Computed properties of MgGeO2 (P63mc)

This crystal was modelled from CdSnS2 (P63mc; itself made from InSe by substitution) by replacing Cd by Mg, then replacing Sn by Ge, then replacing S by O.

Method
Our DFT code relaxed the cell in r2SCAN+rVV10, with our DFT code's soft PAW datasets, plane waves to 500 eV, Gaussian smearing of 0.02 eV. That geometry also served for the hybrid HSE06 (VASP). A copy was also relaxed with rVV10 (our DFT code).

Computing times, on virtual CPUs of a shared AMD EPYC server
Method | k-points | One run
r2SCAN+rVV10 (our DFT code) | 9×9×2 | 31 s on 1 CPU
r2SCAN+rVV10 (VASP) | 9×9×2 | not given
rVV10 (our DFT code) | 9×9×2 | 21 s on 1 CPU
r2SCAN (GPAW) | 9×9×2 | not given
MVS (VASP) | 9×9×2 | not given
DSH (our DFT code) | 5×5×1 | 38 s on 1 CPU
HSE06 (VASP) | 5×5×1 | not given
One run is the wall time to compute the 8-atom cell from scratch, at fixed geometry with those k-points, plus any analysis of its bands, orbitals and charges, which differs between methods. One run of DSH (our DFT code) leaves out the run for its permittivity.

A machine-learned potential finds that this structure, once disturbed, distorts and gains at least 180 meV per atom.

Properties
Property | Method and value
Band gap (eV) | r2SCAN+rVV10 gives 1.66, HSE06 gives 2.38, rVV10 gives 1.49
Formation energy (eV/atom) | r2SCAN+rVV10 gives −1.734, rVV10 gives −1.828
Volume per atom (Å³) | r2SCAN+rVV10 gives 13.68, rVV10 gives 14.18
Harmonic-mean electron mass (m_e) | r2SCAN+rVV10 gives 0.552
Harmonic-mean hole mass (m_e) | r2SCAN+rVV10 gives 1.10

In r2SCAN+rVV10 the gap is indirect; the valence edge is mainly O p. The hybrid DSH in our DFT code disagrees on the band gap, giving 2.98 eV.

Stability
At 0 K, r2SCAN+rVV10 finds no imaginary vibration at the zone centre, though rVV10 finds a vibration that is very soft or unstable.

Structure
data_MgGeO2
_symmetry_space_group_name_H-M 'P63mc'
_symmetry_Int_Tables_number 186
_cell_length_a 3.233
_cell_length_b 3.233
_cell_length_c 12.087
_cell_angle_alpha 90
_cell_angle_beta 90
_cell_angle_gamma 120
loop_
_atom_site_label
_atom_site_fract_x
_atom_site_fract_y
_atom_site_fract_z
O1 0.6667 0.3333 0.0757
O2 0.6667 0.3333 0.3743
Mg1 0.3333 0.6667 0.3994
Ge1 0.3333 0.6667 0.1506